VFe2Sn (I4/mmm)

This crystal was modelled from VCo2Si (Fm-3m) by replacing Si by Sn, then replacing Co by Fe.

Method
The geometry is from PBE (GPAW, 550 eV cutoff) under symmetry constraints.

Computing times, on virtual CPUs of a shared server
Method | k-points | One run
PBE (GPAW) | 8×8×6 | 2.2 min on 8 CPUs
One run is the wall time to compute the 8-atom cell from scratch, at fixed geometry with those k-points, plus any analysis of its bands, orbitals and charges, which differs between methods.

The density of states is a broadened average over interpolated bands, and can be 20% or more from the value at the Fermi level itself. Bulk VFe2Sn was computed with one antiparallel order, which can lower its symmetry. At its relaxed geometry under PBE, the parallel order ends about 85 meV per magnetic atom higher, and no other order was tried. The k-mesh alone can make changes of about 3% in the density of states, so its trend here is hardly resolved.

Structure
data_VFe2Sn
_symmetry_space_group_name_H-M 'I4/mmm'
_symmetry_Int_Tables_number 139
_cell_length_a 4.317
_cell_length_b 4.317
_cell_length_c 5.859
_cell_angle_alpha 90
_cell_angle_beta 90
_cell_angle_gamma 90
loop_
_atom_site_label
_atom_site_fract_x
_atom_site_fract_y
_atom_site_fract_z
Sn1 0 0 0.5
V1 0 0 0
Fe1 0 0.5 0.25

Properties
Property | PBE
Formation energy (eV/atom) | −0.044
Volume per atom (Å³) | 13.65
Density of states within 0.4 eV of E_F (states/eV per atom) | 0.76

It has no band gap in PBE, and the states at the Fermi level are mainly Fe d and V d. Local-orbital PBE in the program CP2K has no result, as it didn't converge within the allowed steps.

Stability
The machine-learned potential SevenNet-l3i5 relaxes the crystal into a higher symmetry, or very nearly so.